Trigonal SrFe2As2O8 from first principles

The starting structure is that of BaCo2As2O8 (R-3), with Co replaced by Fe, and Ba replaced by Sr.

VASP relaxed the atoms and the lattice in PBE+U, with PBE PAW potentials (O, Fe_pv, As, Sr_sv), a 520 eV cutoff, Gaussian smearing of 0.05 eV, U = 5.3 eV on Fe d and 5×5×5 k-points along the computed cell's own vectors. r2SCAN was run once at that geometry, with no U, from the same starting spins. The spins are collinear and spin–orbit coupling is left out, so no moment has an orbital part. An atom's moment is the part within a sphere round it, so the atoms' moments needn't add up to the cell's. In a test, such moments on V to Ni lay typically 0.2 to 0.4 μB from measured ordered moments. In a test, a search of spin orders like the one below ended with antiparallel spins for three in four known antiferromagnets, and with parallel ones for seven in eight ferromagnets.

Computing times, on virtual CPUs of a shared Intel Xeon server
Method | k-points | Work | Runs | Total CPU time
PBE+U (VASP) | 5×5×5 | 1 cell of 13 atoms, relaxed | 7 | 2 h
r2SCAN (VASP) | 5×5×5 | 1 cell of 13 atoms, fixed geometry | 1 | 18 min
A total includes any relaxation, mostly from another method's geometry, and further runs for band edges, spin states, other properties or references, whose cells and meshes can differ.

The PBE+U formation energy is against the pure elements, each relaxed by the same method but with no U on Fe. It includes the fitted corrections of Wang et al. (2021) that the Materials Project uses: −0.687 eV for each O and −2.256 eV for each Fe. In a test on known compounds, such values lay typically 0.05 eV per atom from measured enthalpies, and over 0.18 in one case of ten. It doesn't show whether the crystal is stable against other compounds.

Net spin moment of the 13-atom cell: PBE+U gives 8.00 μB, r2SCAN gives 8.00 μB
Formation energy: PBE+U gives −1.892 eV/atom
Volume: PBE+U gives 13.12 Å³ per atom

In PBE+U the state given has parallel spins, and a gap at the computed k-points. Its spins started with sizes of 5 μB on Fe. The crystal was first relaxed from a start with parallel spins, and two other patterns of signs were then tried at that geometry. The first state is the one given. The nearest other had antiparallel spins that cancel, and lay within 1 meV per atom of Fe of it, above or below. So small a difference leaves the true order open. The relaxation kept the symmetry of the atoms and their starting spins. Any distortions of under 0.02 Å were then averaged out.

The crystal is trigonal (R-3). Its 13-atom cell in POSCAR format:
SrFe2As2O8
1.0
-2.5354 4.3915 0
2.5354 4.3915 0
-2.5354 -1.4638 -7.6591
O Fe As Sr
8 2 2 1
Direct
0.847 0.306 0.459
0.153 0.694 0.541
0.7214 0.9064 0.8348
0.3722 0.5562 0.8348
0.0716 0.207 0.8348
0.2786 0.0936 0.1652
0.6278 0.4438 0.1652
0.9284 0.793 0.1652
0.3291 0.3419 0.0128
0.6709 0.6581 0.9872
0.9205 0.1589 0.2384
0.0795 0.8411 0.7616
0.5 0 0.5

Spin moments in μB, in the same order of atoms:
PBE+U: 0.01 0.01 0.05 0.05 0.05 0.05 0.05 0.05 3.78 3.78 0.00 0.00 0.00
r2SCAN: 0.02 0.02 0.08 0.08 0.08 0.08 0.08 0.08 3.66 3.66 0.01 0.01 0.00